Computed properties of CsKAgGaF6 (F-43m)

This crystal was modelled from Cs2NaGaF6 (Fm-3m) by replacing Na by Ag, then replacing 50% of the Cs by K in an ordered pattern.

VASP relaxed the cell in PBE, with PBE PAW potentials (F, K_sv, Ga_d, Ag, Cs_sv), a 520 eV cutoff, Gaussian smearing of 0.02 eV. That geometry also served for the hybrid PBE0@PBE (GPAW) and r2SCAN (GPAW). A copy was also relaxed with the machine-learned potential SevenNet-0.

Computing times, on virtual CPUs of a shared server
Method | k-points | One run
PBE (VASP) | 5×5×5 | not given
r2SCAN (GPAW) | 5×5×5 | 2.9 min on 2 CPUs
PBE0@PBE (GPAW) | 3×3×3 | 1.9 min on 2 CPUs
SevenNet-0 | n/a | under 1 s on 1 CPU
One run is the wall time to compute the 10-atom cell from scratch, at fixed geometry with those k-points, plus any analysis of its bands, orbitals and charges, which differs between methods.

The crystal is cubic (F-43m). Its primitive cell in POSCAR format:
CsKAgGaF6
1.0
0 4.4163 4.4163
4.4163 0 4.4163
4.4163 4.4163 0
F Ag Ga K Cs
6 1 1 1 1
Direct
0.7803 0.2197 0.2197
0.2197 0.2197 0.7803
0.2197 0.7803 0.7803
0.2197 0.7803 0.2197
0.7803 0.2197 0.7803
0.7803 0.7803 0.2197
0.5 0.5 0.5
0 0 0
0.75 0.75 0.75
0.25 0.25 0.25

Ga has 6 F at 1.94 Å; Ag has 6 F at 2.48 Å.

At 0 K, PBE finds it unstable, with imaginary vibration at the zone centre (down to 26i cm⁻¹).

Property | Method and value
Band gap (eV) | PBE gives 2.43, PBE0@PBE gives 5.30, r2SCAN gives 2.99
Formation energy (eV/atom) | PBE gives −2.420, SevenNet-0 gives −2.422
Volume per atom (Å³) | PBE gives 17.23, SevenNet-0 gives 17.22
Mean static permittivity | PBE gives 18.2
Bulk modulus (GPa) | PBE gives 44, SevenNet-0 gives 44
Harmonic-mean electron mass (m_e) | PBE gives 0.462, r2SCAN gives 0.477
Mean electronic permittivity | PBE gives 2.46
Shear modulus (GPa) | PBE gives 10, SevenNet-0 gives 9

In PBE the gap is direct; the valence edge is mainly Ag d and F p.